Relaxed structures: CaIn2

In CaIn2, every In atom was replaced by Zn, Ga, Cd or Pb. Each began in the structure of CaIn2, and the atoms and the lattice relaxed within its symmetry.

CaIn2 (P63/mmc), relaxed in rSCAN (VASP):
{"group": "P6_3/mmc", "cell": {"a": 4.908, "c": 7.795}, "sites": [["Ca", "2b", 0, 0, 0.25], ["In", "4f", "1/3", "2/3", 0.5489]]}

CaIn2 (P63/mmc), relaxed in LDA (CP2K):
{"group": "P6_3/mmc", "cell": {"a": 4.805, "c": 7.561}, "sites": [["Ca", "2b", 0, 0, 0.25], ["In", "4f", "1/3", "2/3", 0.5487]]}

CaZn2 (P6/mmm), relaxed in r2SCAN (VASP):
{"group": "P6/mmm", "cell": {"a": 4.437, "c": 3.793}, "sites": [["Ca", "1b", 0, 0, 0.5], ["Zn", "2c", "1/3", "2/3", 0]]}

CaZn2 (P6/mmm), relaxed in PBE (VASP):
{"group": "P6/mmm", "cell": {"a": 4.522, "c": 3.728}, "sites": [["Ca", "1b", 0, 0, 0.5], ["Zn", "2c", "1/3", "2/3", 0]]}

CaZn2 (P6/mmm), relaxed in LDA (CP2K):
{"group": "P6/mmm", "cell": {"a": 4.36, "c": 3.62}, "sites": [["Ca", "1b", 0, 0, 0.5], ["Zn", "2c", "1/3", "2/3", 0]]}

CaGa2 (P63/mmc), relaxed in LDA (CP2K):
{"group": "P6_3/mmc", "cell": {"a": 4.372, "c": 7.126}, "sites": [["Ca", "2b", 0, 0, 0.25], ["Ga", "4f", "1/3", "2/3", 0.5437]]}

CaCd2 (P6/mmm), unstable to distortion according to a learned potential, relaxed in r2SCAN (VASP):
{"group": "P6/mmm", "cell": {"a": 4.966, "c": 3.637}, "sites": [["Ca", "1b", 0, 0, 0.5], ["Cd", "2c", "1/3", "2/3", 0]]}

CaCd2 (P6/mmm), unstable to distortion according to a learned potential, relaxed in PBE (VASP):
{"group": "P6/mmm", "cell": {"a": 5.017, "c": 3.661}, "sites": [["Ca", "1b", 0, 0, 0.5], ["Cd", "2c", "1/3", "2/3", 0]]}

CaCd2 (P6/mmm), unstable to distortion according to a learned potential, relaxed in LDA (CP2K):
{"group": "P6/mmm", "cell": {"a": 4.876, "c": 3.491}, "sites": [["Ca", "1b", 0, 0, 0.5], ["Cd", "2c", "1/3", "2/3", 0]]}

CaPb2 (P63/mmc), unstable to distortion according to a learned potential, relaxed in r2SCAN (VASP):
{"group": "P6_3/mmc", "cell": {"a": 5.474, "c": 7.46}, "sites": [["Ca", "2b", 0, 0, 0.25], ["Pb", "4f", "1/3", "2/3", 0.5323]]}

CaPb2 (P63/mmc), unstable to distortion according to a learned potential, relaxed in PBE (VASP):
{"group": "P6_3/mmc", "cell": {"a": 5.528, "c": 7.451}, "sites": [["Ca", "2b", 0, 0, 0.25], ["Pb", "4f", "1/3", "2/3", 0.5276]]}

CaPb2 (P63/mmc), unstable to distortion according to a learned potential, relaxed in rSCAN (VASP):
{"group": "P6_3/mmc", "cell": {"a": 5.487, "c": 7.46}, "sites": [["Ca", "2b", 0, 0, 0.25], ["Pb", "4f", "1/3", "2/3", 0.531]]}

CaPb2 (P63/mmc), unstable to distortion according to a learned potential, relaxed in LDA (CP2K):
{"group": "P6_3/mmc", "cell": {"a": 5.337, "c": 7.078}, "sites": [["Ca", "2b", 0, 0, 0.25], ["Pb", "4f", "1/3", "2/3", 0.523]]}

CaPb2 (P63/mmc), held on the lattice of CaIn2, relaxed in r2SCAN (VASP):
{"group": "P6_3/mmc", "cell": {"a": 4.903, "c": 7.811}, "sites": [["Ca", "2b", 0, 0, 0.25], ["Pb", "4f", "1/3", "2/3", 0.5456]]}

CaPb2 (P63/mmc), held on the lattice of CaIn2, relaxed in PBE (VASP):
{"group": "P6_3/mmc", "cell": {"a": 4.967, "c": 7.802}, "sites": [["Ca", "2b", 0, 0, 0.25], ["Pb", "4f", "1/3", "2/3", 0.5441]]}

CaPb2 (P63/mmc), held on the lattice of CaIn2, relaxed in LDA (CP2K):
{"group": "P6_3/mmc", "cell": {"a": 4.805, "c": 7.561}, "sites": [["Ca", "2b", 0, 0, 0.25], ["Pb", "4f", "1/3", "2/3", 0.5394]]}
